Relaxed structures: WMo3S6Se2

Hydrostatic pressure was applied to WMo3S6Se2. The atoms and the lattice relaxed at each pressure.

WMo3S6Se2 (Imm2), at 0.5 GPa, relaxed in r2SCAN+D3(BJ) (VASP):
{"group": "Imm2", "cell": {"a": 3.199, "b": 24.88, "c": 5.535}, "sites": [["Mo", "2b", 0, 0.5, 0.6726], ["Mo", "4d", 0, 0.2501, 0.3334], ["S", "4d", 0, 0.0625, 0.3329], ["S", "4d", 0, 0.188, 0.6661], ["S", "4d", 0, 0.3121, 0.6676], ["Se", "4d", 0, 0.4322, 0.3338], ["W", "2a", 0, 0, 0.6597]]}

WMo3S6Se2 (Imm2), at 0.5 GPa, relaxed in rev-vdW-DF2 (VASP):
{"group": "Imm2", "cell": {"a": 3.198, "b": 24.89, "c": 5.533}, "sites": [["Mo", "2b", 0, 0.5, 0.3277], ["Mo", "4d", 0, 0.2501, 0.6665], ["S", "4d", 0, 0.0631, 0.6674], ["S", "4d", 0, 0.1874, 0.3339], ["S", "4d", 0, 0.3126, 0.3323], ["Se", "4d", 0, 0.4313, 0.666], ["W", "2a", 0, 0, 0.3401]]}

WMo3S6Se2 (Imm2), at 0.5 GPa, relaxed in r2SCAN+rVV10 (VASP):
{"group": "Imm2", "cell": {"a": 3.205, "b": 25.057, "c": 5.545}, "sites": [["Mo", "2b", 0, 0.5, 0.6726], ["Mo", "4d", 0, 0.2501, 0.3335], ["S", "4d", 0, 0.0622, 0.3329], ["S", "4d", 0, 0.1883, 0.6662], ["S", "4d", 0, 0.3117, 0.6676], ["Se", "4d", 0, 0.4326, 0.3337], ["W", "2a", 0, 0, 0.6596]]}

WMo3S6Se2 (Imm2), at 1 GPa, relaxed in r2SCAN+D3(BJ) (VASP):
{"group": "Imm2", "cell": {"a": 3.195, "b": 24.712, "c": 5.527}, "sites": [["Mo", "2b", 0, 0.5, 0.6726], ["Mo", "4d", 0, 0.2501, 0.3334], ["S", "4d", 0, 0.063, 0.3329], ["S", "4d", 0, 0.1875, 0.6661], ["S", "4d", 0, 0.3125, 0.6676], ["Se", "4d", 0, 0.4318, 0.3338], ["W", "2a", 0, 0, 0.6598]]}

WMo3S6Se2 (Imm2), at 1 GPa, relaxed in rev-vdW-DF2 (VASP):
{"group": "Imm2", "cell": {"a": 3.194, "b": 24.714, "c": 5.525}, "sites": [["Mo", "2b", 0, 0.5, 0.6723], ["Mo", "4d", 0, 0.2501, 0.3335], ["S", "4d", 0, 0.0636, 0.3326], ["S", "4d", 0, 0.1869, 0.666], ["S", "4d", 0, 0.3131, 0.6678], ["Se", "4d", 0, 0.4308, 0.3341], ["W", "2a", 0, 0, 0.66]]}

WMo3S6Se2 (Imm2), at 1 GPa, relaxed in r2SCAN+rVV10 (VASP):
{"group": "Imm2", "cell": {"a": 3.201, "b": 24.873, "c": 5.537}, "sites": [["Mo", "2b", 0, 0.5, 0.3274], ["Mo", "4d", 0, 0.2501, 0.6665], ["S", "4d", 0, 0.0627, 0.6672], ["S", "4d", 0, 0.1879, 0.3338], ["S", "4d", 0, 0.3122, 0.3323], ["Se", "4d", 0, 0.4321, 0.6663], ["W", "2a", 0, 0, 0.3404]]}

WMo3S6Se2 (Imm2), at 2 GPa, relaxed in r2SCAN+D3(BJ) (VASP):
{"group": "Imm2", "cell": {"a": 3.186, "b": 24.434, "c": 5.512}, "sites": [["Mo", "2b", 0, 0.5, 0.3275], ["Mo", "4d", 0, 0.2501, 0.6665], ["S", "4d", 0, 0.0638, 0.6671], ["S", "4d", 0, 0.1868, 0.334], ["S", "4d", 0, 0.3132, 0.3323], ["Se", "4d", 0, 0.431, 0.6662], ["W", "2a", 0, 0, 0.3402]]}

WMo3S6Se2 (Imm2), at 2 GPa, relaxed in rev-vdW-DF2 (VASP):
{"group": "Imm2", "cell": {"a": 3.185, "b": 24.431, "c": 5.509}, "sites": [["Mo", "2b", 0, 0.5, 0.6723], ["Mo", "4d", 0, 0.2502, 0.3335], ["S", "4d", 0, 0.0644, 0.3325], ["S", "4d", 0, 0.1862, 0.6658], ["S", "4d", 0, 0.3139, 0.6679], ["Se", "4d", 0, 0.43, 0.3341], ["W", "2a", 0, 0, 0.66]]}

WMo3S6Se2 (Imm2), at 2 GPa, relaxed in r2SCAN+rVV10 (VASP):
{"group": "Imm2", "cell": {"a": 3.192, "b": 24.572, "c": 5.523}, "sites": [["Mo", "2b", 0, 0.5, 0.3275], ["Mo", "4d", 0, 0.2501, 0.6665], ["S", "4d", 0, 0.0635, 0.6672], ["S", "4d", 0, 0.1871, 0.3339], ["S", "4d", 0, 0.313, 0.3322], ["Se", "4d", 0, 0.4313, 0.6663], ["W", "2a", 0, 0, 0.3403]]}
